Relaxed structures: Ga8Se7S

One point defect at a time was put into a sheet of Ga8Se7S: Se vacancy (site 1 of 3); Ga-on-Se antisite (site 3 of 3). The perfect cell has 32 atoms. Its lattice was held, and the atoms relaxed.

A sheet of Ga8Se7S, relaxed in PBEsol (GPAW):
32
Lattice="0 12.9247 0 -7.4621 0 0 0 0 17.8477" pbc="T T F"
Se -5.598 1.078 6.522
Se -1.864 1.078 6.522
Se -3.731 4.308 6.51
Se 0 4.307 6.522
Se -5.596 7.54 6.522
Se -1.867 7.54 6.522
Se -3.731 10.769 6.522
Se 0 10.771 6.51
Ga -3.731 0 7.714
Ga -5.592 3.234 7.713
Ga -1.87 3.234 7.713
Ga -3.731 6.457 7.713
Ga 0 6.462 7.714
Ga -5.601 9.696 7.713
Ga -1.861 9.696 7.713
Ga 0 12.92 7.713
Ga -3.731 0 10.154
Ga -5.574 3.244 10.156
Ga -1.888 3.244 10.156
Ga -3.731 6.436 10.156
Ga 0 6.462 10.154
Ga -5.619 9.707 10.156
Ga -1.843 9.707 10.156
Ga 0 12.899 10.156
S -3.731 4.308 11.195
S 0 10.771 11.195
Se -5.596 1.077 11.347
Se -1.866 1.077 11.347
Se 0 4.309 11.347
Se -5.597 7.539 11.347
Se -1.865 7.539 11.347
Se -3.731 10.771 11.347

A neutral Se vacancy (site 1 of 3) in a sheet of Ga8Se7S, 32-atom cell, relaxed in PBEsol (GPAW):
31
Lattice="0 12.9247 0 -7.4621 0 0 0 0 17.8477" pbc="T T F"
Se -1.898 1.077 6.413
Se -5.587 1.112 6.465
Se -3.786 4.312 6.504
Se -0.068 4.312 6.545
Se -7.432 10.737 6.53
Se -5.617 7.539 6.598
Se -1.884 7.538 6.557
Se -3.708 10.791 6.561
Ga -0.03 0.035 7.547
Ga -3.74 0.043 7.747
Ga -5.648 3.242 7.709
Ga -1.94 3.195 7.71
Ga -3.74 6.436 7.747
Ga -1.849 9.692 7.741
Ga -0.035 6.446 7.767
Ga -5.554 9.706 7.763
Ga -7.15 12.788 9.982
Ga -3.401 0.406 10.176
Ga -2.13 2.868 10.153
Ga -5.687 3.252 10.154
Ga -3.74 6.392 10.189
Ga -0.073 6.396 10.21
Ga -1.804 9.736 10.178
Ga -5.486 9.757 10.211
S -3.808 4.24 11.187
S -7.393 10.815 11.196
Se -5.566 1.088 11.342
Se -0.209 4.144 11.298
Se -3.59 11.002 11.297
Se -5.611 7.524 11.357
Se -1.898 7.558 11.383

A neutral Ga-on-Se antisite (site 3 of 3) in a sheet of Ga8Se7S, 32-atom cell, spin-polarized, relaxed in PBEsol (GPAW):
32
Lattice="0 12.9247 0 -7.4621 0 0 0 0 17.8477" pbc="T T F"
Se -5.561 0.992 6.446
Se -1.901 0.992 6.446
Se -3.731 4.34 6.397
Se -5.549 7.591 6.461
Se -1.913 7.591 6.461
Se -3.731 10.752 6.492
Se 0 10.761 6.528
Ga 0 4.297 7.309
Ga 0 0.011 7.685
Ga -5.375 3.071 7.693
Ga -2.087 3.071 7.693
Ga -3.731 6.458 7.692
Ga 0 6.672 7.666
Ga -5.579 9.697 7.71
Ga -1.883 9.697 7.71
Ga -3.731 12.864 7.702
Ga -3.731 0.006 10.149
Ga -5.461 3.206 10.139
Ga -2.001 3.206 10.139
Ga 0 6.628 10.108
Ga 0 12.921 10.135
Ga -3.731 6.447 10.154
Ga -5.605 9.704 10.154
Ga -1.857 9.704 10.154
Se 0 4.333 11.1
S 0 10.783 11.157
S -3.731 4.355 11.265
Se -3.731 10.786 11.347
Se -5.597 1.063 11.362
Se -1.865 1.063 11.362
Se -5.568 7.56 11.38
Se -1.894 7.56 11.38
